Cr3Ni3B2 (P21)

The starting structure is that of Fe3Co3B2 (P21), with Fe replaced by Cr, and Co replaced by Ni.

Method
VASP relaxed the atoms and the lattice in PBE, with PBE PAW potentials (B, Cr_pv, Ni_pv), a 520 eV cutoff, Gaussian smearing of 0.1 eV and 6×5×4 k-points along the computed cell's own vectors. The spins are collinear and spin–orbit coupling is left out, so no moment has an orbital part. An atom's moment is the part within a sphere round it, so the atoms' moments needn't add up to the cell's. In a test, such moments on V to Ni lay typically 0.2 to 0.4 μB from measured ordered moments.

Computing times, on virtual CPUs of a shared server
Method | k-points | Work | Runs | Total CPU time
PBE (VASP) | 6×5×4 | 1 cell of 16 atoms, relaxed | 7 | 15 h
A total includes any relaxation, mostly from another method's geometry, and further runs for band edges, spin states, other properties or references, whose cells and meshes can differ.

The PBE formation energy is against the pure elements, each relaxed by the same method, and has no fitted corrections. In a test on known compounds, such values lay typically 0.05 eV per atom from measured enthalpies, and over 0.18 in one case of ten. It doesn't show whether the crystal is stable against other compounds.

Structure
The crystal is monoclinic (P21). Its 16-atom cell in extended XYZ format, in Å:
16
Lattice="4.4377 0 -0.0319 0 5.4763 0 -0.0549 0 6.5197" pbc="T T T"
B 3.655 4.841 3.25
B 0.727 2.103 3.238
B 2.912 0.639 0
B 1.471 3.377 6.488
Cr 0.483 3.752 1.921
Cr 3.9 1.014 4.567
Cr 2.798 2.848 3.236
Cr 1.585 0.11 3.252
Cr 3.901 2.598 -0.023
Cr 0.482 5.336 6.51
Ni 0.445 3.715 4.504
Ni 3.938 0.976 1.984
Ni 1.713 1.74 1.241
Ni 2.67 4.478 5.246
Ni 1.682 1.772 5.253
Ni 2.701 4.51 1.235

Spin moments in μB, in the same order of atoms:
PBE: −0.01 −0.01 −0.02 −0.02 −1.32 −1.32 1.58 1.58 1.58 1.58 0.10 0.10 0.15 0.15 0.07 0.07

Results
Net spin moment of the 16-atom cell: PBE gives 4.32 μB
Formation energy: PBE gives −0.158 eV/atom
Volume: PBE gives 9.90 Å³ per atom

In PBE the state given has antiparallel spins that don't cancel, and no gap or one of under 0.1 eV. Its spins started with sizes of 3 μB on Cr and 1.5 μB on Ni. The crystal was first relaxed from a start with parallel spins, and two other patterns of signs were then tried at that geometry. Both ended with much the same moments as the first. An order that wasn't tried may lie lower. The relaxation kept the symmetry of the atoms and their starting spins. Any distortions of under 0.02 Å were then averaged out.